Computed properties of InGaAlAs2Sb (Pmm2)

InGaAlAs2Sb was derived from Ga2AlAs2Sb (Imm2; itself made from GaAs by substitution) by making a 1 + 1 superlattice of Ga and In (100) planes ({100} on the underlying tetragonal axes).

We optimised the atoms and lattice with plane-wave PBE in VASP, keeping the symmetry. For comparison we relaxed it with the machine-learned potential PET-OMat-S.

Computing times, on virtual CPUs of a shared server
Method | k-points | One run
PBE (VASP) | 6×6×2 | not given
SCAN (GPAW) | 6×6×2 | 7.5 min on 8 CPUs
PET-OMat-S | n/a | under 1 s on 1 CPU
One run is the wall time to compute the 12-atom cell from scratch, at fixed geometry with those k-points, plus any analysis of its bands, orbitals and charges, which differs between methods.

The crystal is orthorhombic (Pmm2). Its primitive cell in extended XYZ format, in Å:
12
Lattice="0 0 -4.2642 0 -4.2895 0 -18.1812 0 0" pbc="T T T"
Al -11.974 0 0
Al -2.883 -2.145 -2.132
In -18.117 0 0
In -6.278 0 0
Ga -9.23 -2.145 -2.132
Ga -15.154 -2.145 -2.132
As -7.86 -2.145 0
As -16.519 0 -2.132
As -1.532 -2.145 0
As -10.61 0 -2.132
Sb -13.562 -2.145 0
Sb -4.458 0 -2.132

Al has 2 As at 2.52 to 2.53 and 2 Sb at 2.66 to 2.67 Å.

At 0 K, PET-OMat-S finds no imaginary vibration in a supercell of 48 atoms.

Property | PBE | PET-OMat-S
Formation energy (eV/atom) | −0.242 | −0.236
Volume per atom (Å³) | 27.71 | 27.72
Bulk modulus (GPa) | n/a | 52

It has no band gap in PBE.